Relaxed structures: WNiSi

Films of WNiSi with (001) faces were cut to different thicknesses. Each has the bulk's composition, and bare surfaces. Indices refer to the conventional cell of the ordered crystal (Pnma). The in-plane lattice was held at the bulk's, and all atoms relaxed.

WNiSi (Pnma), relaxed in r2SCAN:
{"group": "Pnma", "cell": {"a": 6.027, "b": 3.588, "c": 6.955}, "sites": [["Ni", "4c", 0.1566, 0.25, 0.4302], ["Si", "4c", 0.2154, 0.75, 0.6209], ["W", "4c", 0.0185, 0.25, 0.833]]}

WNiSi (Pnma), relaxed in PBEsol:
{"group": "Pnma", "cell": {"a": 5.991, "b": 3.603, "c": 6.927}, "sites": [["Ni", "4c", 0.158, 0.25, 0.4298], ["Si", "4c", 0.216, 0.75, 0.6196], ["W", "4c", 0.0179, 0.25, 0.8314]]}

The (001) surface of WNiSi (Pnma), 3.5 Å film, relaxed in r2SCAN:
6
Lattice="6.0262 0 0 0 3.5884 0 0 0 15.3373" pbc="T T F"
Si 4.825 0.897 6.484
W 2.809 2.691 6.84
Ni 0.847 0.897 7.475
Ni 5.179 2.691 7.862
W 3.217 0.897 8.497
Si 1.201 2.691 8.853

The (001) surface of WNiSi (Pnma), 3.5 Å film, relaxed in PBEsol:
6
Lattice="5.9913 0 0 0 3.6033 0 0 0 15.3373" pbc="T T F"
Si 4.794 0.901 6.478
W 2.784 2.702 6.846
Ni 0.846 0.901 7.485
Ni 5.146 2.702 7.853
W 3.207 0.901 8.491
Si 1.198 2.702 8.859

The (001) surface of WNiSi (Pnma), 6.9 Å film, relaxed in r2SCAN:
12
Lattice="6.0262 0 0 0 3.5884 0 0 0 18.8005" pbc="T T F"
Si 4.761 0.897 6.507
W 2.881 2.691 6.724
Ni 0.839 0.897 7.297
Ni 5.116 2.691 8.092
Si 1.28 2.691 8.569
W 3.202 0.897 8.673
W 0.189 0.897 10.128
Si 4.293 2.691 10.231
Ni 2.103 2.691 10.709
Ni 3.852 0.897 11.503
W 5.894 2.691 12.077
Si 1.748 0.897 12.294

The (001) surface of WNiSi (Pnma), 6.9 Å film, relaxed in PBEsol:
12
Lattice="5.9913 0 0 0 3.6033 0 0 0 18.8005" pbc="T T F"
Si 4.731 0.901 6.515
W 2.86 2.702 6.74
Ni 0.844 0.901 7.306
Ni 5.084 2.702 8.088
Si 1.271 2.702 8.584
W 3.184 0.901 8.674
W 0.188 0.901 10.126
Si 4.267 2.702 10.216
Ni 2.089 2.702 10.713
Ni 3.84 0.901 11.494
W 5.855 2.702 12.061
Si 1.736 0.901 12.286

The (001) surface of WNiSi (Pnma), 10.4 Å film, relaxed in r2SCAN:
18
Lattice="6.0262 0 0 0 3.5884 0 0 0 22.2636" pbc="T T F"
Si 4.845 0.897 6.504
W 2.946 2.691 6.722
Ni 0.933 0.897 7.234
Ni 5.14 2.691 8.102
Si 1.316 2.691 8.55
W 3.262 0.897 8.674
W 0.123 0.897 9.934
Si 4.359 2.691 10.285
Ni 2.123 2.691 10.672
Ni 3.904 0.897 11.592
Si 1.667 0.897 11.979
W 5.903 2.691 12.329
W 2.765 2.691 13.59
Si 4.71 0.897 13.714
Ni 0.886 0.897 14.162
Ni 5.094 2.691 15.03
W 3.081 0.897 15.541
Si 1.181 2.691 15.76

The (001) surface of WNiSi (Pnma), 10.4 Å film, relaxed in PBEsol:
18
Lattice="5.9913 0 0 0 3.6033 0 0 0 22.2636" pbc="T T F"
Si 4.817 0.901 6.52
W 2.929 2.702 6.743
Ni 0.941 0.901 7.243
Ni 5.106 2.702 8.111
Si 1.31 2.702 8.564
W 3.245 0.901 8.684
W 0.12 0.901 9.93
Si 4.338 2.702 10.291
Ni 2.106 2.702 10.677
Ni 3.885 0.901 11.587
Si 1.653 0.901 11.973
W 5.871 2.702 12.334
W 2.746 2.702 13.58
Si 4.681 0.901 13.699
Ni 0.886 0.901 14.152
Ni 5.051 2.702 15.021
W 3.062 0.901 15.521
Si 1.175 2.702 15.744

The (001) surface of WNiSi (Pnma), 13.9 Å film, relaxed in r2SCAN:
24
Lattice="6.0262 0 0 0 3.5884 0 0 0 25.7267" pbc="T T F"
Si 4.798 0.897 6.497
W 2.907 2.691 6.709
Ni 0.885 0.897 7.229
Ni 5.103 2.691 8.096
Si 1.277 2.691 8.533
W 3.218 0.897 8.667
W 0.098 0.897 9.952
Si 4.313 2.691 10.27
Ni 2.08 2.691 10.654
Ni 3.921 0.897 11.598
Si 1.676 0.897 11.975
W 5.882 2.691 12.294
W 2.869 2.691 13.433
Si 4.689 0.897 13.752
Ni 0.908 0.897 14.129
Ni 5.093 2.691 15.073
Si 1.3 2.691 15.456
W 3.111 0.897 15.775
W 0.205 0.897 17.06
Si 4.29 2.691 17.194
Ni 2.09 2.691 17.631
Ni 3.899 0.897 18.497
W 5.92 2.691 19.018
Si 1.785 0.897 19.23

The (001) surface of WNiSi (Pnma), 13.9 Å film, relaxed in PBEsol:
24
Lattice="5.9913 0 0 0 3.6033 0 0 0 25.7267" pbc="T T F"
Si 4.769 0.901 6.517
W 2.889 2.702 6.735
Ni 0.892 0.901 7.244
Ni 5.067 2.702 8.11
Si 1.27 2.702 8.554
W 3.202 0.901 8.684
W 0.092 0.901 9.95
Si 4.292 2.702 10.284
Ni 2.064 2.702 10.663
Ni 3.903 0.901 11.603
Si 1.658 0.901 11.971
W 5.848 2.702 12.307
W 2.852 2.702 13.42
Si 4.654 0.901 13.756
Ni 0.907 0.901 14.124
Ni 5.06 2.702 15.064
Si 1.296 2.702 15.442
W 3.088 0.901 15.777
W 0.207 0.901 17.043
Si 4.266 2.702 17.173
Ni 2.072 2.702 17.617
Ni 3.888 0.901 18.483
W 5.885 2.702 18.992
Si 1.774 0.901 19.21
